V4WIr5 (P4/mmm)

The starting structure is a calculated one from the Alexandria database (agm003646891).

The geometry is from r2SCAN (our DFT code, 500 eV cutoff) under symmetry constraints. Single-point runs followed with the hybrid HSE06 (our DFT code). Values from PBEsol (our DFT code) and the machine-learned potential PET-OMat-S follow a separate relaxation.

Computing times, on virtual CPUs of a shared AMD EPYC server
Method | k-points | One run
r2SCAN (our DFT code) | 11×11×2 | 55 s on 1 CPU
r2SCAN (VASP) | 11×11×2 | not given
PBEsol (our DFT code) | 11×11×2 | 39 s on 1 CPU
HSE06 (our DFT code) | 10×10×2 | 38 s on 6 CPUs
HISS (our DFT code) | 10×10×2 | 47 s on 6 CPUs
PET-OMat-S | n/a | under 1 s on 1 CPU
One run is the wall time to compute the 10-atom cell from scratch, at fixed geometry with those k-points, plus any analysis of its bands, orbitals and charges, which differs between methods.

HSE06 tends to make a metal's bands too wide and its moments too large, so a GGA is often nearer to measurement. The density of states is a broadened average over interpolated bands, and can be 20% or more from the value at the Fermi level itself.

data_V4WIr5
_symmetry_space_group_name_H-M 'P4/mmm'
_symmetry_Int_Tables_number 123
_cell_length_a 2.743
_cell_length_b 2.743
_cell_length_c 18.459
_cell_angle_alpha 90
_cell_angle_beta 90
_cell_angle_gamma 90
loop_
_atom_site_label
_atom_site_fract_x
_atom_site_fract_y
_atom_site_fract_z
V1 0 0 0.2047
V2 0 0 0.4017
W1 0 0 0
Ir1 0.5 0.5 0.5
Ir2 0.5 0.5 0.1061
Ir3 0.5 0.5 0.3035

Property | r2SCAN | HSE06 | PBEsol | PET-OMat-S
Formation energy (eV/atom) | −0.503 | n/a | −0.461 | −0.456
Volume per atom (Å³) | 13.89 | n/a | 13.70 | 14.17
Bulk modulus (GPa) | n/a | n/a | 313 | 268
Density of states at E_F (states/eV per atom) | 0.92 | 0.72 | 0.96 | n/a
Shear modulus (GPa) | n/a | n/a | 145 | 133
Debye temperature from elasticity (K) | n/a | n/a | 413 | 397

It has no band gap in r2SCAN, and the states at the Fermi level are mainly V d and Ir d. It has none in HSE06 or HISS either.

At 0 K, PBEsol finds no imaginary vibration at the zone centre.